Relaxed structures: Ti3C2Ge

Biaxial strain was applied to Ti3C2Ge in the (0001) plane. Positive strain is tensile. The atoms and the rest of the lattice relaxed, so that the only stress is the imposed one.

Ti3C2Ge (P63/mmc), -2.4% biaxial strain in the (0001) plane, relaxed in PBE (VASP):
{"group": "P6_3/mmc", "cell": {"a": 3.022, "c": 18.144}, "sites": [["C", "4f", "1/3", "2/3", 0.0712], ["Ge", "2b", 0, 0, 0.25], ["Ti", "2a", 0, 0, 0], ["Ti", "4f", "1/3", "2/3", 0.6325]]}

Ti3C2Ge (P63/mmc), -1.2% biaxial strain in the (0001) plane, relaxed in PBE (VASP):
{"group": "P6_3/mmc", "cell": {"a": 3.06, "c": 18.023}, "sites": [["C", "4f", "1/3", "2/3", 0.0714], ["Ge", "2b", 0, 0, 0.25], ["Ti", "2a", 0, 0, 0], ["Ti", "4f", "1/3", "2/3", 0.6323]]}

Ti3C2Ge (P63/mmc), +1.2% biaxial strain in the (0001) plane, relaxed in PBE (VASP):
{"group": "P6_3/mmc", "cell": {"a": 3.134, "c": 17.79}, "sites": [["C", "4f", "1/3", "2/3", 0.0718], ["Ge", "2b", 0, 0, 0.25], ["Ti", "2a", 0, 0, 0], ["Ti", "4f", "1/3", "2/3", 0.6321]]}

Ti3C2Ge (P63/mmc), +2.4% biaxial strain in the (0001) plane, relaxed in PBE (VASP):
{"group": "P6_3/mmc", "cell": {"a": 3.171, "c": 17.675}, "sites": [["C", "4f", "1/3", "2/3", 0.072], ["Ge", "2b", 0, 0, 0.25], ["Ti", "2a", 0, 0, 0], ["Ti", "4f", "1/3", "2/3", 0.632]]}

Ti3C2Ge (P63/mmc), +2.4% biaxial strain in the (0001) plane, other dimensions held, relaxed in PBE (VASP):
{"group": "P6_3/mmc", "cell": {"a": 3.171, "c": 17.905}, "sites": [["C", "4f", "1/3", "2/3", 0.0717], ["Ge", "2b", 0, 0, 0.25], ["Ti", "2a", 0, 0, 0], ["Ti", "4f", "1/3", "2/3", 0.6313]]}
